Relaxed structures: Ge3Si3N8

In Ge3Si3N8, one N atom in 16 (next to 2 Ge and 1 Si) was replaced by C or O. All runs used one cell of 28 atoms, in which the atoms and the lattice relaxed.

C substituting for N (next to 2 Ge and 1 Si) in Ge3Si3N8 (R3), 1 in 16, spin-polarized, relaxed in PBEsol (Quantum ESPRESSO):
28
Lattice="0.0028 5.41 3.8913 4.7224 2.6754 -3.8463 -4.7319 2.6778 -3.8563" pbc="T T T"
N -0.009 5.355 -7.353
N 0.027 5.365 -4.469
Ge -1.201 4.041 -4.339
Ge 1.79 5.005 -4.335
Ge -0.541 7.08 -4.301
Si 2.966 2.341 -3.357
Si 1.166 9.422 -3.314
N 2.069 3.8 -2.968
N -2.413 4.446 -2.96
N 0.362 7.933 -2.898
Ge -0.592 1.69 -2.414
Ge 3.509 6.713 -2.389
Ge -2.971 7.717 -2.346
N -2.401 1.666 -2.11
N 4.498 5.201 -2.087
N -2.087 9.314 -2.04
N -0.026 5.386 -1.583
Si 1.133 4.018 -1.475
Si -1.777 5.083 -1.42
Si 0.59 7.048 -1.401
N 0.297 2.541 -1.029
N -2.653 6.53 -0.954
N 2.316 7.01 -0.96
N -2.07 3.917 -0.168
C 2.332 4.345 -0.14
N -0.255 7.9 -0.141
Si 0.589 1.687 0.482
N -0.024 5.397 1.374

O substituting for N (next to 2 Ge and 1 Si) in Ge3Si3N8 (R3), 1 in 16, spin-polarized, relaxed in PBEsol (Quantum ESPRESSO):
28
Lattice="0.0316 5.3857 3.8305 4.7447 2.6953 -3.7952 -4.8229 2.7039 -3.8849" pbc="T T T"
N -0.06 5.393 -7.337
N -0.011 5.389 -4.487
Ge -1.236 4.05 -4.359
Ge 1.759 5.035 -4.295
Ge -0.571 7.14 -4.25
Si -4.197 4.381 -3.405
Si 2.991 2.367 -3.329
N -2.464 4.435 -3.001
N 2.084 3.835 -2.892
N 0.469 7.961 -2.891
Ge -0.633 1.708 -2.411
Ge 3.536 6.71 -2.387
N -2.431 1.699 -2.122
N 4.55 5.22 -2.053
N -2.092 9.275 -2.145
N -0.05 5.407 -1.617
Si 1.044 4.023 -1.477
Si -1.81 5.087 -1.485
Si 0.631 7.066 -1.417
N -2.684 6.554 -1.057
N 0.302 2.515 -1.042
N 2.349 7.035 -0.973
N -2.067 3.914 -0.22
O 2 4.292 -0.153
N -0.244 7.906 -0.18
Si -3.563 6.769 0.464
N -0.025 5.392 1.313
Ge 1.738 5.046 1.483
